Crystal record: Cr2PdB (I-4)

The starting structure is that of Fe2NiB (I-4), with Fe replaced by Cr, and Ni replaced by Pd.

VASP relaxed the atoms and the lattice in PBE, with PBE PAW potentials (B, Cr_pv, Pd), a 520 eV cutoff, Gaussian smearing of 0.1 eV and 7×7×7 k-points along the computed cell's own vectors. The spins are collinear and spin–orbit coupling is left out, so no moment has an orbital part. An atom's moment is the part within a sphere round it, so the atoms' moments needn't add up to the cell's.

Computing times, on virtual CPUs of a shared Intel Xeon server
Method | k-points | Work | Runs | Total CPU time
PBE (VASP) | 7×7×7 | 1 cell of 16 atoms, relaxed | 5 | 6.3 h
A total includes any relaxation, mostly from another method's geometry, and further runs for band edges, spin states, other properties or references, whose cells and meshes can differ.

The PBE formation energy is against the pure elements, each relaxed by the same method, and has no fitted corrections. In a test on known compounds, such values lay typically 0.05 eV per atom from measured enthalpies, and over 0.18 in one case of ten. It doesn't show whether the crystal is stable against other compounds.

The crystal is tetragonal (I-4). Its 16-atom cell in extended XYZ format, in Å:
16
Lattice="-4.4916 4.4916 2.1912 4.4916 -4.4916 2.1912 4.4916 4.4916 -2.1912" pbc="T T T"
B 4.199 1.855 -0.016
B 0.293 2.637 2.175
B 2.637 -0.293 2.207
B 1.855 4.785 0.016
Cr 4.293 1.146 2.16
Cr 0.199 3.346 -0.031
Cr -1.146 4.293 2.222
Cr 5.637 0.199 0.031
Cr 3.639 3.818 -1.082
Cr 0.853 0.674 1.109
Cr 5.166 3.639 1.082
Cr -0.674 0.853 3.274
Pd 2.571 2.92 1.087
Pd 1.921 1.571 3.279
Pd 6.063 2.571 -1.087
Pd -1.571 1.921 1.104

Spin moments in μB, in the same order of atoms:
PBE: 0.00 0.00 0.00 0.00 0.00 0.00 0.00 0.00 0.00 0.00 0.00 0.00 0.00 0.00 0.00 0.00

Property | Method and value
Net spin moment of the 16-atom cell | PBE gives 0.00 μB
Formation energy | PBE gives −0.046 eV/atom
Volume | PBE gives 11.05 Å³ per atom

In PBE the state given has no atom with a moment of 0.1 μB or more, and no gap or one of under 0.1 eV. Its spins started with sizes of 3 μB on Cr. The crystal was first relaxed from a start with parallel spins, and two other patterns of signs were then tried at that geometry. Both ended with much the same moments as the first. An order that wasn't tried may lie lower. The relaxation kept the symmetry of the atoms and their starting spins. Any distortions of under 0.02 Å were then averaged out.